Relaxed structures: GaAl4As5

Films of GaAl4As5 with (11-20) faces were cut to different thicknesses. Each has the bulk's composition, and bare surfaces. Indices refer to the conventional cell of the ordered crystal (R3m). On the cubic axes of the simpler crystal in which Al and Ga aren't told apart, (11-20) is of the type {110}. The in-plane lattice was held at the bulk's, and all atoms relaxed.

GaAl4As5 (R3m), relaxed in PBE (VASP):
{"group": "R3m", "cell": {"a": 4.057, "c": 49.65}, "sites": [["Al", "3a", 0, 0, 0], ["Al", "3a", 0, 0, 0.4], ["Al", "3a", 0, 0, 0.6], ["Al", "3a", 0, 0, 0.7999], ["As", "3a", 0, 0, 0.05], ["As", "3a", 0, 0, 0.2502], ["As", "3a", 0, 0, 0.45], ["As", "3a", 0, 0, 0.6501], ["As", "3a", 0, 0, 0.8498], ["Ga", "3a", 0, 0, 0.2001]]}

The (11-20) surface of GaAl4As5 (R3m), 4.1 Å film, relaxed in PBE (VASP):
20
Lattice="16.7147 0 0 -0.9846 6.9571 0 0 0 15.0284" pbc="T T F"
As 15.582 1.2 6.272
As 8.681 2.604 6.257
As 1.809 3.996 6.266
As 11.653 5.37 6.262
As 4.746 6.796 6.266
Ga 9.483 4.721 7.237
Al 13.445 0.507 7.267
Al 6.536 1.938 7.264
Al -0.324 3.299 7.263
Al 2.614 6.094 7.265
Ga 9.975 1.242 7.792
Al 3.107 2.615 7.763
Al 12.953 3.986 7.761
Al 6.044 5.417 7.764
Al -0.816 6.777 7.765
As 2.302 0.517 8.763
As 12.145 1.892 8.766
As 5.238 3.318 8.762
As 15.09 4.678 8.757
As 8.189 6.082 8.771

The (11-20) surface of GaAl4As5 (R3m), 6.1 Å film, relaxed in PBE (VASP):
30
Lattice="16.7147 0 0 -0.9846 6.9571 0 0 0 17.0567" pbc="T T F"
As 15.746 1.033 6.278
As 8.857 2.41 6.252
As 1.984 3.811 6.278
As 11.82 5.211 6.275
As 4.923 6.593 6.272
Al 13.432 0.54 6.917
Al 6.538 1.921 6.899
Al -0.329 3.312 6.911
Ga 9.483 4.711 6.872
Al 2.612 6.095 6.91
Al 16.533 0.201 8.528
As 2.312 0.505 8.528
Ga 9.632 1.574 8.528
As 12.143 1.91 8.528
Al 2.769 2.978 8.528
As 5.265 3.287 8.528
Al 12.604 4.385 8.528
As 15.099 4.683 8.528
Al 5.698 5.767 8.528
As 8.19 6.056 8.528
Al 13.432 0.54 10.14
Al -0.329 3.312 10.145
Al 2.612 6.095 10.147
Al 6.538 1.921 10.157
Ga 9.483 4.711 10.184
As 15.746 1.033 10.779
As 8.857 2.41 10.805
As 1.984 3.811 10.779
As 11.82 5.211 10.782
As 4.923 6.593 10.784

The (11-20) surface of GaAl4As5 (R3m), 8.1 Å film, relaxed in PBE (VASP):
40
Lattice="16.7147 0 0 -0.9846 6.9571 0 0 0 19.0851" pbc="T T F"
As 8.861 2.413 6.236
As 11.821 5.21 6.249
As 4.921 6.597 6.249
As 15.75 1.032 6.259
As 1.981 3.812 6.257
Al 13.484 0.483 7.026
Al 6.589 1.871 7.012
Al -0.282 3.261 7.024
Ga 9.528 4.669 6.975
Al 2.659 6.044 7.021
Al 16.603 0.121 8.403
Ga 9.72 1.499 8.402
Al 2.837 2.902 8.401
Al 12.667 4.301 8.401
Al 5.774 5.687 8.395
As 2.357 0.455 8.589
As 12.196 1.855 8.589
As 5.306 3.239 8.587
As 15.139 4.632 8.585
As 8.24 6.01 8.581
As 15.631 1.153 10.5
As 8.733 2.532 10.504
As 1.865 3.934 10.496
As 11.704 5.333 10.496
As 4.814 6.717 10.498
Al 13.16 0.822 10.684
Al 6.266 2.209 10.691
Al 16.111 3.599 10.682
Ga 9.227 4.977 10.683
Al 2.345 6.38 10.684
Ga 10.02 1.191 12.11
Al 3.152 2.565 12.064
Al 12.992 3.962 12.059
Al 6.096 5.35 12.073
Al -0.775 6.739 12.061
As 2.474 0.334 12.828
As 12.313 1.731 12.836
As 5.413 3.118 12.836
As 15.258 4.51 12.826
As 8.369 5.892 12.849
